Crystal record: Au2InBi3 (Amm2)

Au2InBi3 was modelled from Ag2InBi3 (Amm2; itself made from Bi by substitution) by replacing Ag by Au.

The geometry is from r2SCAN (VASP, 500 eV cutoff) under symmetry constraints. Values from PBEsol (GPAW) follow a separate relaxation.

Computing times, on virtual CPUs of a shared Intel Xeon server
Method | k-points | One run
r2SCAN (VASP) | 11×8×8 | not given
r2SCAN (GPAW) | 11×8×8 | 13 min on 8 CPUs
PBEsol (GPAW) | 11×8×8 | 3.8 min on 8 CPUs
One run is the wall time to compute the 6-atom cell from scratch, at fixed geometry with those k-points, plus any analysis of its bands, orbitals and charges, which differs between methods.

The cell's proportions changed by 27% as it relaxed. A machine-learned potential finds that this structure, once disturbed, distorts and gains at least 65 meV per atom. The density of states is a broadened average over interpolated bands, and can be 20% or more from the value at the Fermi level itself.

The crystal is orthorhombic (Amm2). Its primitive cell in extended XYZ format, in Å:
6
Lattice="0 4.033 0 -2.2737 0 8.6106 2.2737 0 8.6106" pbc="T T T"
Au 0 2.017 8.896
Au 0 0 11.222
In 0 2.017 2.725
Bi 0 0 0.22
Bi 0 0 6.502
Bi 0 2.017 13.488

Formation energy (eV/atom): r2SCAN gives 0.084, PBEsol gives 0.023
Volume per atom (Å³): r2SCAN gives 26.32, PBEsol gives 25.43
Density of states at E_F (states/eV per atom): r2SCAN gives 0.49, PBEsol gives 0.48

It has no band gap in r2SCAN. The machine-learned potential SevenNet-0 has no result, as it relaxes the parent to another structure.

In r2SCAN it is unstable against its elements.